Relaxed structures: Hg3As2Cl2

In Hg3As2Cl2, a fraction x of the As atoms was replaced by P. Every composition used one cell of 14 atoms with 4 of these sites, and the atoms and the lattice relaxed.

Hg3As2Cl2 (P-1), relaxed in rev-vdW-DF2 (Quantum ESPRESSO) (doubtful: two programs disagree under rev-vdW-DF2):
{"group": "P-1", "cell": {"a": 4.347, "b": 6.04, "c": 8.285, "alpha": 92.86, "beta": 97.96, "gamma": 108.01}, "sites": [["As", "2i", 0.2628, 0.6663, 0.0248], ["Cl", "2i", 0.3679, 0.7332, 0.6301], ["Hg", "1a", 0, 0, 0], ["Hg", "2i", 0.2954, 0.6887, 0.3306]]}

Hg3As2Cl2 (P-1), relaxed in r2SCAN+D3(BJ) (VASP) (doubtful: two programs disagree under rev-vdW-DF2):
{"group": "P-1", "cell": {"a": 4.354, "b": 5.979, "c": 8.326, "alpha": 91.55, "beta": 100.22, "gamma": 109.2}, "sites": [["As", "2i", 0.259, 0.671, 0.0302], ["Cl", "2i", 0.3745, 0.73, 0.6286], ["Hg", "1a", 0, 0, 0], ["Hg", "2i", 0.2916, 0.6875, 0.3311]]}

Hg6As3PCl4 (P1), relaxed in rev-vdW-DF2 (Quantum ESPRESSO):
14
Lattice="-6.0654 1.2272 0.6057 -1.079 8.269 0.8595 -1.8042 -2.317 -8.2747" pbc="T T T"
Hg -1.827 -2.279 -8.249
P -2.402 0.11 -7.744
Hg -5.404 2.404 -7.531
As -5.942 4.907 -7.06
Hg -2.432 -0.202 -5.36
Cl -5.618 -0.555 -4.783
Cl -3.074 2.951 -4.654
Hg -5.963 4.547 -4.575
Cl -2.29 -0.511 -2.95
Hg -2.901 2.632 -2.227
Cl -5.811 4.23 -2.152
Hg -6.56 7.402 -1.494
As -2.957 2.243 0.255
As -6.613 7.04 0.992

Hg6As3PCl4 (P1), relaxed in r2SCAN+D3(BJ) (VASP):
14
Lattice="-5.9395 1.1998 0.6217 -1.0267 8.3092 0.726 -1.7257 -2.2024 -8.2107" pbc="T T T"
Hg -1.747 -2.171 -8.188
P -2.303 0.187 -7.69
Hg -5.239 2.518 -7.52
As -5.751 4.988 -7.06
Hg -2.355 -0.12 -5.33
Cl -2.979 2.997 -4.659
Hg -5.807 4.629 -4.607
Cl -6.506 7.763 -3.992
Cl -2.213 -0.423 -2.932
Hg -2.81 2.684 -2.247
Cl -5.652 4.321 -2.197
Hg -6.37 7.456 -1.578
As -2.896 2.279 0.201
As -6.457 7.082 0.873

Hg3AsPCl2 (P1), relaxed in HSE06+D3 (VASP) (doubtful: two programs disagree under rev-vdW-DF2):
14
Lattice="-5.9978 1.122 0.5881 -0.9217 8.2783 0.8192 -1.8529 -2.3126 -8.3241" pbc="T T T"
P -2.435 0.046 -7.781
Hg -5.345 2.399 -7.59
Hg -2.807 5.977 -7.474
P -5.895 4.746 -7.077
Hg -2.448 -0.239 -5.415
Hg -5.908 4.461 -4.711
Cl -3.02 2.926 -4.639
Cl -6.48 7.626 -3.936
Cl -2.271 -0.508 -3.033
Cl -5.731 4.192 -2.33
Hg -2.834 2.647 -2.241
Hg -6.294 7.347 -1.537
As -2.898 2.28 0.216
As -6.358 6.98 0.92

Hg3AsPCl2 (P1), relaxed in rev-vdW-DF2 (Quantum ESPRESSO) (doubtful: two programs disagree under rev-vdW-DF2):
14
Lattice="-6.0278 1.2145 0.614 -1.0743 8.1731 0.8777 -1.7836 -2.3078 -8.2635" pbc="T T T"
P -2.389 0.094 -7.727
Hg -5.381 2.399 -7.484
Hg -2.904 5.879 -7.353
P -5.94 4.788 -6.981
Hg -2.394 -0.214 -5.343
Cl -5.552 -0.551 -4.777
Cl -3.075 2.928 -4.645
Hg -5.945 4.48 -4.597
Cl -2.235 -0.518 -2.932
Hg -2.902 2.618 -2.212
Cl -5.786 4.176 -2.187
Hg -6.453 7.312 -1.466
As -2.963 2.236 0.272
As -6.514 6.93 1.018

Hg3AsPCl2 (P1), relaxed in r2SCAN+D3(BJ) (VASP) (doubtful: two programs disagree under rev-vdW-DF2):
14
Lattice="-5.8992 1.1911 0.6219 -1.0227 8.225 0.756 -1.718 -2.208 -8.2086" pbc="T T T"
P -2.302 0.155 -7.685
Hg -5.227 2.501 -7.484
Hg -2.789 6.018 -7.417
P -5.763 4.863 -6.996
Hg -2.327 -0.135 -5.322
Cl -2.985 2.967 -4.65
Hg -5.788 4.573 -4.633
Cl -6.446 7.675 -3.961
Cl -2.162 -0.425 -2.922
Hg -2.813 2.666 -2.232
Cl -5.623 4.283 -2.233
Hg -6.274 7.374 -1.543
As -2.9 2.272 0.218
As -6.361 6.98 0.907

Hg6AsP3Cl4 (P1), relaxed in rev-vdW-DF2 (Quantum ESPRESSO):
14
Lattice="-5.9934 1.1921 0.6207 -1.0537 8.0918 0.8928 -1.7699 -2.3053 -8.2396" pbc="T T T"
Hg -1.799 -2.268 -8.219
P -2.436 0.098 -7.71
Hg -5.307 2.314 -7.473
P -5.873 4.69 -6.952
Hg -2.443 -0.229 -5.326
Cl -5.558 -0.559 -4.772
Cl -3.028 2.883 -4.568
Hg -5.879 4.39 -4.567
Cl -2.252 -0.53 -2.912
Cl -5.719 4.096 -2.151
Hg -2.85 2.588 -2.148
Hg -6.425 7.226 -1.448
P -2.884 2.265 0.237
As -6.457 6.85 1.036

Hg6AsP3Cl4 (P1), relaxed in r2SCAN+D3(BJ) (VASP):
14
Lattice="-5.8632 1.1745 0.6188 -1.0063 8.1485 0.7892 -1.7205 -2.2244 -8.1984" pbc="T T T"
Hg -1.747 -2.191 -8.18
P -2.36 0.15 -7.684
Hg -5.174 2.408 -7.48
P -5.713 4.76 -6.973
Hg -2.378 -0.161 -5.321
Cl -2.958 2.905 -4.577
Hg -5.735 4.481 -4.609
Cl -6.443 7.573 -3.935
Cl -2.181 -0.447 -2.917
Hg -2.779 2.621 -2.169
Cl -5.568 4.203 -2.204
Hg -6.251 7.284 -1.516
P -2.823 2.304 0.193
As -6.305 6.915 0.937

Hg3P2Cl2 (P-1), relaxed in HSE06+D3 (VASP):
{"group": "P-1", "cell": {"a": 4.331, "b": 5.776, "c": 8.278, "alpha": 93.16, "beta": 98.21, "gamma": 108.02}, "sites": [["Cl", "2i", 0.3653, 0.7332, 0.6191], ["Hg", "1a", 0, 0, 0], ["Hg", "2i", 0.271, 0.6824, 0.323], ["P", "2i", 0.2259, 0.6601, 0.0316]]}

Hg3P2Cl2 (P-1), relaxed in rev-vdW-DF2 (Quantum ESPRESSO):
{"group": "P-1", "cell": {"a": 4.205, "b": 5.819, "c": 8.183, "alpha": 94.33, "beta": 97.14, "gamma": 107.05}, "sites": [["Cl", "2i", 0.3662, 0.7394, 0.6282], ["Hg", "1a", 0, 0, 0], ["Hg", "2i", 0.2791, 0.6845, 0.3249], ["P", "2i", 0.2371, 0.6561, 0.0277]]}

Hg3P2Cl2 (P-1), relaxed in r2SCAN+D3(BJ) (VASP):
{"group": "P-1", "cell": {"a": 4.21, "b": 5.78, "c": 8.206, "alpha": 93.18, "beta": 98.26, "gamma": 108.55}, "sites": [["Cl", "2i", 0.3765, 0.7353, 0.6252], ["Hg", "1a", 0, 0, 0], ["Hg", "2i", 0.2804, 0.6831, 0.3239], ["P", "2i", 0.2335, 0.6608, 0.0301]]}
